Relaxed structures: InGa6As7

Biaxial strain was applied to InGa6As7 in the (11-20) plane. Positive strain is tensile. Indices refer to the conventional cell of the ordered crystal (R3m). On the cubic axes of the simpler crystal in which Ga and In aren't told apart, (11-20) is of the type {110}. The atoms and the rest of the lattice relaxed, so that the only stress is the imposed one.

InGa6As7 (R3m), -1.6% biaxial strain in the (11-20) plane, relaxed in PBEsol (VASP):
{"group": "Cm", "cell": {"a": 6.896, "b": 4.086, "c": 22.91, "beta": 95.76}, "sites": [["As", "2a", 0.041, 0, 0.1148], ["As", "2a", 0.1056, 0.5, 0.8168], ["As", "2a", 0.18, 0, 0.536], ["As", "2a", 0.2535, 0.5, 0.2552], ["As", "2a", 0.32, 0, 0.9564], ["As", "2a", 0.3929, 0.5, 0.6763], ["As", "2a", 0.4668, 0, 0.3956], ["Ga", "2a", 0.0683, 0.5, 0.7103], ["Ga", "2a", 0.1423, 0, 0.4295], ["Ga", "2a", 0.2165, 0.5, 0.1487], ["Ga", "2a", 0.281, 0, 0.8505], ["Ga", "2a", 0.3555, 0.5, 0.5698], ["Ga", "2a", 0.429, 0, 0.2891], ["In", "2a", 0.4977, 0.5, 0.0009]]}

InGa6As7 (R3m), -0.8% biaxial strain in the (11-20) plane, relaxed in PBEsol (VASP):
{"group": "Cm", "cell": {"a": 6.952, "b": 4.065, "c": 23.096, "beta": 95.76}, "sites": [["As", "2a", 0.0393, 0, 0.1146], ["As", "2a", 0.1055, 0.5, 0.8166], ["As", "2a", 0.1793, 0, 0.5358], ["As", "2a", 0.2526, 0.5, 0.2551], ["As", "2a", 0.3193, 0, 0.9563], ["As", "2a", 0.3925, 0.5, 0.6762], ["As", "2a", 0.4659, 0, 0.3955], ["Ga", "2a", 0.0694, 0.5, 0.7104], ["Ga", "2a", 0.1428, 0, 0.4297], ["Ga", "2a", 0.2162, 0.5, 0.1488], ["Ga", "2a", 0.2823, 0, 0.8507], ["Ga", "2a", 0.3562, 0.5, 0.57], ["Ga", "2a", 0.4295, 0, 0.2893], ["In", "2a", 0.4991, 0.5, 0.001]]}

InGa6As7 (R3m), +0.8% biaxial strain in the (11-20) plane, relaxed in PBEsol (VASP):
{"group": "Cm", "cell": {"a": 7.064, "b": 4.028, "c": 23.469, "beta": 95.76}, "sites": [["As", "2a", 0.0356, 0.5, 0.6048], ["As", "2a", 0.1084, 0, 0.3241], ["As", "2a", 0.1819, 0.5, 0.0439], ["As", "2a", 0.2491, 0, 0.7452], ["As", "2a", 0.3219, 0.5, 0.4644], ["As", "2a", 0.3947, 0, 0.1836], ["As", "2a", 0.463, 0.5, 0.8857], ["Ga", "2a", 0.0698, 0.5, 0.7105], ["Ga", "2a", 0.1427, 0, 0.4297], ["Ga", "2a", 0.2154, 0.5, 0.149], ["Ga", "2a", 0.2837, 0, 0.8509], ["Ga", "2a", 0.3563, 0.5, 0.5701], ["Ga", "2a", 0.4291, 0, 0.2893], ["In", "2a", 0.4984, 0.5, 0.9989]]}

InGa6As7 (R3m), +1.6% biaxial strain in the (11-20) plane, relaxed in PBEsol (VASP):
{"group": "Cm", "cell": {"a": 7.12, "b": 4.011, "c": 23.655, "beta": 95.76}, "sites": [["As", "2a", 0.036, 0.5, 0.6049], ["As", "2a", 0.1089, 0, 0.3242], ["As", "2a", 0.1826, 0.5, 0.044], ["As", "2a", 0.2497, 0, 0.7453], ["As", "2a", 0.3224, 0.5, 0.4646], ["As", "2a", 0.3951, 0, 0.1837], ["As", "2a", 0.4639, 0.5, 0.8858], ["Ga", "2a", 0.0694, 0.5, 0.7103], ["Ga", "2a", 0.1422, 0, 0.4296], ["Ga", "2a", 0.2148, 0.5, 0.1489], ["Ga", "2a", 0.2836, 0, 0.8507], ["Ga", "2a", 0.3557, 0.5, 0.57], ["Ga", "2a", 0.4287, 0, 0.2892], ["In", "2a", 0.4973, 0.5, 0.9987]]}

InGa6As7 (R3m), +1.6% biaxial strain in the (11-20) plane, other dimensions held, relaxed in PBEsol (VASP):
{"group": "Cm", "cell": {"a": 7.12, "b": 4.046, "c": 23.655, "beta": 95.76}, "sites": [["As", "2a", 0.0357, 0.5, 0.6049], ["As", "2a", 0.1087, 0, 0.3241], ["As", "2a", 0.182, 0.5, 0.0438], ["As", "2a", 0.2492, 0, 0.7453], ["As", "2a", 0.3221, 0.5, 0.4645], ["As", "2a", 0.3948, 0, 0.1836], ["As", "2a", 0.4629, 0.5, 0.8858], ["Ga", "2a", 0.0697, 0.5, 0.7104], ["Ga", "2a", 0.1427, 0, 0.4297], ["Ga", "2a", 0.2153, 0.5, 0.1489], ["Ga", "2a", 0.2833, 0, 0.8509], ["Ga", "2a", 0.3562, 0.5, 0.5701], ["Ga", "2a", 0.4292, 0, 0.2893], ["In", "2a", 0.498, 0.5, 0.9989]]}
